Relaxed structures: MoS2

The amount of P in MoS2 was varied, by putting it in place of one S atom in cells of 24 and 6 atoms. In each cell the atoms and the lattice relaxed.

P substituting for S in MoS2 (P63/mmc), 6.25% P, relaxed in PBE+D3(BJ) (VASP):
{"group": "P3m1", "cell": {"a": 6.317, "c": 11.857}, "sites": [["Mo", "1a", 0, 0, 0.2517], ["Mo", "1b", "1/3", "2/3", 0.7467], ["Mo", "3d", 0.3334, 0.1667, 0.7476], ["Mo", "3d", 0.5001, 0.0002, 0.2529], ["P", "1a", 0, 0, 0.6148], ["S", "1a", 0, 0, 0.8786], ["S", "1b", "1/3", "2/3", 0.1213], ["S", "1b", "1/3", "2/3", 0.3839], ["S", "3d", 0.0029, 0.5015, 0.879], ["S", "3d", 0.3309, 0.1654, 0.384], ["S", "3d", 0.3342, 0.1671, 0.1207], ["S", "3d", 0.5004, 0.0007, 0.6168]]}

P substituting for S in MoS2 (P63/mmc), 25% P, relaxed in PBE+D3(BJ) (VASP):
6
Lattice="3.1424 0 0 -1.5712 2.7214 0 0 0 11.847" pbc="T T T"
S 0 1.814 1.443
Mo 1.571 0.907 3.009
S 0 1.814 4.58
P 1.571 0.907 7.229
Mo 0 1.814 8.851
S 1.571 0.907 10.429
